Computed properties of MnCoPdNi (Pmmm)

MnCoPdNi was derived from FeCoPdNi (Pmmm; itself made from Ni3Fe by substitution) by replacing Fe by Mn.

We optimised the atoms and lattice with plane-wave PBE in VASP, keeping the symmetry. For comparison we relaxed it with the machine-learned potential PET-OMat-S.

Computing times, on virtual CPUs of a shared server
Method | k-points | One run
PBE (VASP) | 10×10×9 | 2.3 min on 2 CPUs
PET-OMat-S | n/a | under 1 s on 1 CPU
One run is the wall time to compute the 4-atom cell from scratch, at fixed geometry with those k-points, plus any analysis of its bands, orbitals and charges, which differs between methods.

The density of states is a broadened average over interpolated bands, and can be 20% or more from the value at the Fermi level itself. The formation energy's elemental references include antiferromagnetic fcc Mn. The Fermi velocity is from interpolated bands, which at times puts it 10 to 20% too low. Bulk MnCoPdNi was computed with parallel spins. At its relaxed geometry under PBE, the lower of two antiparallel starts ends about 25 meV per magnetic atom higher, and no other order was tried.

The crystal is orthorhombic (Pmmm). Its primitive cell in POSCAR format:
MnCoPdNi
1.0
3.7106 0 0
0 3.6833 0
0 0 3.7178
Mn Co Ni Pd
1 1 1 1
Direct
0 0 0
0.5 0.5 0
0.5 0 0.5
0 0.5 0.5

Property | PBE | PET-OMat-S
Formation energy (eV/atom) | −0.024 | −0.038
Spin moment per atom (μB) | 1.50 | n/a
Volume per atom (Å³) | 12.70 | 12.52
Bulk modulus (GPa) | n/a | 134
Density of states at E_F (states/eV per atom) | 1.08 | n/a
Mean Fermi velocity (10⁵ m/s) | 2.8 | n/a

It has no band gap in PBE.

At 0 K, PET-OMat-S finds no imaginary vibration in a supercell of 32 atoms.